Relaxed structures: CuAl7

One point defect at a time was put into CuAl7: Al vacancy (site 4 of 5); Cu vacancy; C interstitial. The perfect cell has 32 atoms. Its lattice was held, and the atoms relaxed.

CuAl7 (P2/m), relaxed in PBEsol:
{"group": "P2/m", "cell": {"a": 4.791, "b": 2.854, "c": 9.187, "beta": 100.58}, "sites": [["Al", "1c", 0, 0, 0.5], ["Al", "1d", 0.5, 0, 0], ["Al", "1h", 0.5, 0.5, 0.5], ["Al", "2m", 0.2382, 0, 0.2378], ["Al", "2n", 0.2509, 0.5, 0.7532], ["Cu", "1b", 0, 0.5, 0]]}

A neutral Al vacancy (site 4 of 5) in CuAl7 (P2/m), 32-atom cell, relaxed in PBEsol:
{"group": "C2/m", "cell": {"a": 9.582, "b": 11.417, "c": 9.55, "beta": 108.97}, "sites": [["Al", "2a", 0, 0, 0], ["Al", "2b", 0, 0.5, 0], ["Al", "2c", 0, 0, 0.5], ["Al", "4g", 0, 0.2541, 0], ["Al", "4h", 0, 0.2496, 0.5], ["Al", "4i", 0.2485, 0.5, 0.7595], ["Al", "4i", 0.25, 0.5, 0.2382], ["Al", "8j", 0.0016, 0.126, 0.7527], ["Al", "8j", 0.0018, 0.3778, 0.7468], ["Al", "8j", 0.2453, 0.3778, 0.5016], ["Al", "8j", 0.2489, 0.2504, 0.2387], ["Cu", "8j", 0.2469, 0.1261, 0.9995]]}

A neutral Cu vacancy in CuAl7 (P2/m), 32-atom cell, relaxed in PBEsol:
{"group": "C2/m", "cell": {"a": 9.582, "b": 11.417, "c": 9.55, "beta": 108.97}, "sites": [["Al", "2c", 0, 0, 0.5], ["Al", "2d", 0, 0.5, 0.5], ["Al", "4h", 0, 0.2486, 0.5], ["Al", "4i", 0.2472, 0, 0.754], ["Al", "4i", 0.2487, 0, 0.2479], ["Al", "8j", 0.0001, 0.1248, 0.235], ["Al", "8j", 0.0023, 0.3761, 0.2398], ["Al", "8j", 0.2487, 0.2485, 0.2468], ["Al", "8j", 0.2492, 0.3759, 0.999], ["Al", "8j", 0.2495, 0.3748, 0.4985], ["Cu", "2b", 0, 0.5, 0], ["Cu", "4g", 0, 0.2599, 0]]}

A neutral C interstitial in CuAl7 (P2/m), 32-atom cell, relaxed in PBEsol:
33
Lattice="4.7908 5.7083 -0.0239 4.7908 -5.7083 -0.0239 -3.1488 0 -9.0156" pbc="T T T"
Cu 1.655 -4.233 -9.03
Al -0.749 -2.852 -9.024
Al -0.761 0 -9.025
Al 4.064 0 -8.988
Al -0.749 2.852 -9.024
Cu 1.655 4.233 -9.03
Al 2.388 -2.834 -6.912
Al -2.411 0 -6.906
Al 2.395 0 -6.886
Al 2.388 2.834 -6.912
Al 4.823 -1.464 -6.823
Al 0.03 -1.416 -6.803
Al 0.03 1.416 -6.803
Al 4.823 1.464 -6.823
Al 3.229 -4.232 -4.57
Al 5.581 0 -4.58
Al 3.229 4.232 -4.57
Al 0.823 -2.83 -4.529
Al 3.208 -1.427 -4.548
Al 0.856 0 -4.542
Al 3.208 1.427 -4.548
Al 0.823 2.83 -4.529
C 7.259 0 -3.337
Al 4.043 -2.814 -2.168
Al 6.37 -1.478 -2.208
Al 1.608 -1.433 -2.247
Al 3.968 0 -2.191
Al 1.608 1.433 -2.247
Al 6.37 1.478 -2.208
Al 4.043 2.814 -2.168
Al -0.675 0 -2.053
Cu 4.786 -1.39 -0.052
Cu 4.786 1.39 -0.052
